Crystal record: VZr2S3Se3 (P3m1)

This crystal was modelled from VSn2S3Se3 (P3m1; itself made from SnS2 by substitution) by replacing Sn by Zr.

The geometry is from PBE+D3(BJ) (GPAW, 550 eV cutoff) under symmetry constraints.

Computing times, on virtual CPUs of a shared server
Method | k-points | One run
PBE+D3(BJ) (GPAW) | 10×10×2 | 2.3 min on 4 CPUs
One run is the wall time to compute the 9-atom cell from scratch, at fixed geometry with those k-points, plus any analysis of its bands, orbitals and charges, which differs between methods.

The density of states is a broadened average over interpolated bands, and can be 20% or more from the value at the Fermi level itself. The formation energy's elemental references include the S8 molecule. The spins were started parallel, and another order may lie lower.

The crystal is trigonal (P3m1). Its primitive cell in extended XYZ format, in Å:
9
Lattice="-1.7835 3.0891 0 -1.7835 -3.0891 0 0 0 17.359" pbc="T T T"
S -1.784 -1.03 1.586
S -1.784 1.03 10.021
S -1.784 -1.03 13.006
V 0 0 5.802
Se -1.784 1.03 4.333
Se -1.784 -1.03 7.269
Se -1.784 1.03 15.786
Zr 0 0 0.117
Zr 0 0 11.516

Property | PBE+D3(BJ)
Formation energy (eV/atom) | −1.264
Spin moment per atom (μB) | 0.11
Volume per atom (Å³) | 21.25
Density of states at E_F (states/eV per atom) | 0.26

It has no band gap in PBE+D3(BJ), and the states at the Fermi level are mainly V d.